Relaxed structures: WSSe

The amount of As in WSSe was varied, by putting it in place of one Se atom (site 2 of 4) in cells of 36 and 12 atoms. In each cell the atoms and the lattice relaxed.

WSSe (P3m1), relaxed in optB88-vdW (CP2K):
{"group": "P3m1", "cell": {"a": 3.265, "c": 25.901}, "sites": [["S", "1a", 0, 0, 0.307], ["S", "1a", 0, 0, 0.8176], ["S", "1a", 0, 0, 0.9377], ["S", "1c", "2/3", "1/3", 0.1877], ["Se", "1a", 0, 0, 0.433], ["Se", "1c", "2/3", "1/3", 0.0616], ["Se", "1c", "2/3", "1/3", 0.5615], ["Se", "1c", "2/3", "1/3", 0.6939], ["W", "1a", 0, 0, 0.1281], ["W", "1a", 0, 0, 0.6277], ["W", "1c", "2/3", "1/3", 0.3665], ["W", "1c", "2/3", "1/3", 0.8777]]}

As substituting for Se (site 2 of 4) in WSSe (P3m1), 8.33% As, relaxed in r2SCAN+D3(BJ) (VASP):
{"group": "P31m", "cell": {"a": 5.606, "c": 25.287}, "sites": [["As", "1a", 0, 0, 0.304], ["S", "1a", 0, 0, 0.8119], ["S", "2b", "1/3", "2/3", 0.8119], ["S", "3c", 0, 0.6664, 0.0637], ["S", "3c", 0, 0.6667, 0.6919], ["S", "3c", 0, 0.6675, 0.1854], ["Se", "1a", 0, 0, 0.4383], ["Se", "1a", 0, 0, 0.9394], ["Se", "2b", "1/3", "2/3", 0.3052], ["Se", "2b", "1/3", "2/3", 0.4383], ["Se", "2b", "1/3", "2/3", 0.9394], ["Se", "3c", 0, 0.6666, 0.5645], ["W", "1a", 0, 0, 0.1245], ["W", "1a", 0, 0, 0.6317], ["W", "2b", "1/3", "2/3", 0.1247], ["W", "2b", "1/3", "2/3", 0.6317], ["W", "3c", 0, 0.6667, 0.8722], ["W", "3c", 0, 0.6688, 0.3715]]}

As substituting for Se (site 2 of 4) in WSSe (P3m1), 8.33% As, relaxed in rev-vdW-DF2 (VASP):
{"group": "P31m", "cell": {"a": 5.605, "c": 25.366}, "sites": [["As", "1a", 0, 0, 0.6973], ["S", "1a", 0, 0, 0.1886], ["S", "2b", "1/3", "2/3", 0.1886], ["S", "3c", 0, 0.3325, 0.8146], ["S", "3c", 0, 0.3333, 0.3071], ["S", "3c", 0, 0.3336, 0.9373], ["Se", "1a", 0, 0, 0.06], ["Se", "1a", 0, 0, 0.561], ["Se", "2b", "1/3", "2/3", 0.06], ["Se", "2b", "1/3", "2/3", 0.5605], ["Se", "2b", "1/3", "2/3", 0.6955], ["Se", "3c", 0, 0.3333, 0.4357], ["W", "1a", 0, 0, 0.3678], ["W", "1a", 0, 0, 0.876], ["W", "2b", "1/3", "2/3", 0.3678], ["W", "2b", "1/3", "2/3", 0.8759], ["W", "3c", 0, 0.3319, 0.6284], ["W", "3c", 0, 0.3333, 0.1279]]}

As substituting for Se (site 2 of 4) in WSSe (P3m1), 8.33% As, relaxed in optB88-vdW (CP2K):
{"group": "P31m", "cell": {"a": 5.66, "c": 25.77}, "sites": [["As", "1a", 0, 0, 0.6961], ["S", "1a", 0, 0, 0.188], ["S", "2b", "1/3", "2/3", 0.188], ["S", "3c", 0, 0.3327, 0.8163], ["S", "3c", 0, 0.3333, 0.3069], ["S", "3c", 0, 0.3335, 0.9369], ["Se", "1a", 0, 0, 0.0615], ["Se", "1a", 0, 0, 0.562], ["Se", "2b", "1/3", "2/3", 0.0615], ["Se", "2b", "1/3", "2/3", 0.5617], ["Se", "2b", "1/3", "2/3", 0.6946], ["Se", "3c", 0, 0.3333, 0.4335], ["W", "1a", 0, 0, 0.3666], ["W", "1a", 0, 0, 0.8767], ["W", "2b", "1/3", "2/3", 0.3666], ["W", "2b", "1/3", "2/3", 0.8766], ["W", "3c", 0, 0.3317, 0.6285], ["W", "3c", 0, 0.3333, 0.1283]]}

As substituting for Se (site 2 of 4) in WSSe (P3m1), 25% As, relaxed in r2SCAN+D3(BJ) (VASP):
12
Lattice="1.6133 -2.7943 0 -3.2266 0 0 0 0 -25.3465" pbc="T T T"
S 0 -1.863 -23.727
W -1.613 -0.931 -22.185
S 0 -1.863 -20.642
As -1.613 -0.931 -17.684
W 0 -1.863 -15.95
Se -1.613 -0.931 -14.243
Se 0 -1.863 -11.024
W -1.613 -0.931 -9.321
S 0 -1.863 -7.794
S -1.613 -0.931 -4.756
W 0 -1.863 -3.228
Se -1.613 -0.931 -1.526

As substituting for Se (site 2 of 4) in WSSe (P3m1), 25% As, relaxed in rev-vdW-DF2 (VASP):
12
Lattice="1.6065 -2.7826 0 -3.213 0 0 0 0 -25.5453" pbc="T T T"
S 0 -1.855 -23.957
W -1.607 -0.928 -22.394
S 0 -1.855 -20.831
As -1.607 -0.928 -17.876
W 0 -1.855 -16.033
Se -1.607 -0.928 -14.303
Se 0 -1.855 -11.098
W -1.607 -0.928 -9.366
S 0 -1.855 -7.817
S -1.607 -0.928 -4.809
W 0 -1.855 -3.259
Se -1.607 -0.928 -1.529

As substituting for Se (site 2 of 4) in WSSe (P3m1), 25% As, relaxed in optB88-vdW (CP2K):
12
Lattice="1.6221 -2.8095 0 -3.2441 0 0 0 0 -26.0816" pbc="T T T"
S 0 -1.873 -24.487
W -1.622 -0.936 -22.926
S 0 -1.873 -21.364
As -1.622 -0.936 -18.194
W 0 -1.873 -16.326
Se -1.622 -0.936 -14.6
Se 0 -1.873 -11.246
W -1.622 -0.936 -9.513
S 0 -1.873 -7.967
S -1.622 -0.936 -4.898
W 0 -1.873 -3.351
Se -1.622 -0.936 -1.619
